Crystal record: CdHfCSe (Pmm2)

This crystal was modelled from CdSnCSe (Pmm2; itself made from ZnSnP2 by substitution) by replacing Sn by Hf.

Method
We optimised the atoms and lattice with plane-wave PBE in VASP, keeping the symmetry. For comparison we relaxed it with the machine-learned potential SevenNet-l3i5.

Computing times, on virtual CPUs of a shared server
Method | k-points | One run
PBE (VASP) | 10×11×7 | 2.4 min on 1 CPU
SevenNet-l3i5 | n/a | under 1 s on 1 CPU
One run is the wall time to compute the 4-atom cell from scratch, at fixed geometry with those k-points, plus any analysis of its bands, orbitals and charges, which differs between methods.

The formation energy's elemental references include diamond-cubic C.

Structure
The crystal is orthorhombic (Pmm2). Its primitive cell in POSCAR format:
CdHfCSe
1.0
4.0373 0 0
0 3.7144 0
0 0 5.9142
C Se Cd Hf
1 1 1 1
Direct
0.5 0 0.7403
0 0.5 0.2843
0 0 0.9122
0.5 0.5 0.5631

Hf has 2 C at 2.13 and 2 Se at 2.61 Å.

Properties
Property | Method and value
Band gap (eV) | PBE gives 0.12
Formation energy (eV/atom) | PBE gives −0.172, SevenNet-l3i5 gives −0.232
Volume per atom (Å³) | PBE gives 22.17, SevenNet-l3i5 gives 22.16
Bulk modulus (GPa) | SevenNet-l3i5 gives 80

Stability
At 0 K, SevenNet-l3i5 finds no imaginary vibration in a supercell of 32 atoms.